Relaxed structures: WMo

Films of WMo with (001) faces were cut to different thicknesses. Each has the bulk's composition, and bare surfaces. Indices refer to the conventional cell of the ordered crystal (P21/m). On the cubic axes of the simpler crystal in which Mo and W aren't told apart, (001) is of the type {211}. The in-plane lattice was held at the bulk's, and all atoms relaxed.

The (001) surface of WMo (P21/m), 5.1 Å film, relaxed in PBEsol (VASP):
4
Lattice="2.7207 0 0 0 4.4542 0 0 0 16.8452" pbc="T T F"
W 0.765 3.341 6.696
Mo 1.757 1.114 7.77
Mo 0.061 3.341 9.076
W 1.052 1.114 10.15

The (001) surface of WMo (P21/m), 10.3 Å film, relaxed in PBEsol (VASP):
8
Lattice="2.7207 0 0 0 4.4542 0 0 0 21.975" pbc="T T F"
W 0.846 3.341 6.689
Mo 1.784 1.114 7.745
Mo 0.043 3.341 9.055
W 0.919 1.114 10.316
W 1.807 3.341 11.659
Mo 2.683 1.114 12.92
Mo 0.942 3.341 14.229
W 1.881 1.114 15.286

The (001) surface of WMo (P21/m), 15.4 Å film, relaxed in PBEsol (VASP):
12
Lattice="2.7207 0 0 0 4.4542 0 0 0 27.1047" pbc="T T F"
W 0.845 3.341 6.685
Mo 1.788 1.114 7.74
Mo 0.042 3.341 9.053
W 0.926 1.114 10.327
W 1.828 3.341 11.65
Mo 2.718 1.114 12.909
Mo 0.917 3.341 14.195
W 1.807 1.114 15.455
W 2.709 3.341 16.778
Mo 0.873 1.114 18.052
Mo 1.847 3.341 19.365
W 0.069 1.114 20.42

The (001) surface of WMo (P21/m), 20.5 Å film, relaxed in PBEsol (VASP):
16
Lattice="2.7207 0 0 0 4.4542 0 0 0 32.2344" pbc="T T F"
W 0.846 3.341 6.684
Mo 1.787 1.114 7.742
Mo 0.038 3.341 9.054
W 0.92 1.114 10.329
W 1.823 3.341 11.646
Mo 2.717 1.114 12.905
Mo 0.912 3.341 14.191
W 1.812 1.114 15.466
W 0.011 3.341 16.768
Mo 0.911 1.114 18.043
Mo 1.827 3.341 19.33
W 0.001 1.114 20.588
W 0.903 3.341 21.906
Mo 1.786 1.114 23.181
Mo 0.037 3.341 24.492
W 0.978 1.114 25.55
